Relaxed structures: Mg3CdZn2O6

Biaxial strain was applied to Mg3CdZn2O6 in the (0001) plane. Positive strain is tensile. Indices refer to the conventional cell of the ordered crystal (P3m1). The atoms and the rest of the lattice relaxed, so that the only stress is the imposed one.

Mg3CdZn2O6 (P3m1), relaxed in PBE (VASP):
{"group": "P3m1", "cell": {"a": 3.343, "c": 16.117}, "sites": [["Cd", "1b", "1/3", "2/3", 0.3365], ["Mg", "1b", "1/3", "2/3", 0.672], ["Mg", "1c", "2/3", "1/3", 0.1523], ["Mg", "1c", "2/3", "1/3", 0.8319], ["O", "1b", "1/3", "2/3", 0.1182], ["O", "1b", "1/3", "2/3", 0.4767], ["O", "1b", "1/3", "2/3", 0.7953], ["O", "1c", "2/3", "1/3", 0.2754], ["O", "1c", "2/3", "1/3", 0.6383], ["O", "1c", "2/3", "1/3", 0.9556], ["Zn", "1b", "1/3", "2/3", 0.9943], ["Zn", "1c", "2/3", "1/3", 0.514]]}

Mg3CdZn2O6 (P3m1), -2% biaxial strain in the (0001) plane, relaxed in PBE (VASP):
{"group": "P3m1", "cell": {"a": 3.276, "c": 16.416}, "sites": [["Cd", "1b", "1/3", "2/3", 0.3384], ["Mg", "1b", "1/3", "2/3", 0.6734], ["Mg", "1c", "2/3", "1/3", 0.1538], ["Mg", "1c", "2/3", "1/3", 0.8331], ["O", "1b", "1/3", "2/3", 0.117], ["O", "1b", "1/3", "2/3", 0.4748], ["O", "1b", "1/3", "2/3", 0.7941], ["O", "1c", "2/3", "1/3", 0.274], ["O", "1c", "2/3", "1/3", 0.6368], ["O", "1c", "2/3", "1/3", 0.9539], ["Zn", "1b", "1/3", "2/3", 0.9958], ["Zn", "1c", "2/3", "1/3", 0.5153]]}

Mg3CdZn2O6 (P3m1), -1% biaxial strain in the (0001) plane, relaxed in PBE (VASP):
{"group": "P3m1", "cell": {"a": 3.31, "c": 16.27}, "sites": [["Cd", "1b", "1/3", "2/3", 0.3375], ["Mg", "1b", "1/3", "2/3", 0.6728], ["Mg", "1c", "2/3", "1/3", 0.153], ["Mg", "1c", "2/3", "1/3", 0.8325], ["O", "1b", "1/3", "2/3", 0.1176], ["O", "1b", "1/3", "2/3", 0.4758], ["O", "1b", "1/3", "2/3", 0.7947], ["O", "1c", "2/3", "1/3", 0.2747], ["O", "1c", "2/3", "1/3", 0.6376], ["O", "1c", "2/3", "1/3", 0.9547], ["Zn", "1b", "1/3", "2/3", 0.995], ["Zn", "1c", "2/3", "1/3", 0.5147]]}

Mg3CdZn2O6 (P3m1), +1% biaxial strain in the (0001) plane, relaxed in PBE (VASP):
{"group": "P3m1", "cell": {"a": 3.377, "c": 15.95}, "sites": [["Cd", "1b", "1/3", "2/3", 0.3355], ["Mg", "1b", "1/3", "2/3", 0.6713], ["Mg", "1c", "2/3", "1/3", 0.1514], ["Mg", "1c", "2/3", "1/3", 0.8312], ["O", "1b", "1/3", "2/3", 0.1188], ["O", "1b", "1/3", "2/3", 0.4778], ["O", "1b", "1/3", "2/3", 0.796], ["O", "1c", "2/3", "1/3", 0.2762], ["O", "1c", "2/3", "1/3", 0.6392], ["O", "1c", "2/3", "1/3", 0.9564], ["Zn", "1b", "1/3", "2/3", 0.9934], ["Zn", "1c", "2/3", "1/3", 0.5135]]}

Mg3CdZn2O6 (P3m1), +2% biaxial strain in the (0001) plane, relaxed in PBE (VASP):
{"group": "P3m1", "cell": {"a": 3.41, "c": 15.767}, "sites": [["Cd", "1b", "1/3", "2/3", 0.3343], ["Mg", "1b", "1/3", "2/3", 0.6705], ["Mg", "1c", "2/3", "1/3", 0.1503], ["Mg", "1c", "2/3", "1/3", 0.8304], ["O", "1b", "1/3", "2/3", 0.1194], ["O", "1b", "1/3", "2/3", 0.479], ["O", "1b", "1/3", "2/3", 0.7968], ["O", "1c", "2/3", "1/3", 0.277], ["O", "1c", "2/3", "1/3", 0.6403], ["O", "1c", "2/3", "1/3", 0.9573], ["Zn", "1b", "1/3", "2/3", 0.9924], ["Zn", "1c", "2/3", "1/3", 0.5129]]}

Mg3CdZn2O6 (P3m1), +2% biaxial strain in the (0001) plane, other dimensions held, relaxed in PBE (VASP):
{"group": "P3m1", "cell": {"a": 3.41, "c": 16.117}, "sites": [["Cd", "1b", "1/3", "2/3", 0.335], ["Mg", "1b", "1/3", "2/3", 0.6713], ["Mg", "1c", "2/3", "1/3", 0.1519], ["Mg", "1c", "2/3", "1/3", 0.8314], ["O", "1b", "1/3", "2/3", 0.1188], ["O", "1b", "1/3", "2/3", 0.4774], ["O", "1b", "1/3", "2/3", 0.7958], ["O", "1c", "2/3", "1/3", 0.2765], ["O", "1c", "2/3", "1/3", 0.6388], ["O", "1c", "2/3", "1/3", 0.9565], ["Zn", "1b", "1/3", "2/3", 0.9938], ["Zn", "1c", "2/3", "1/3", 0.5134]]}
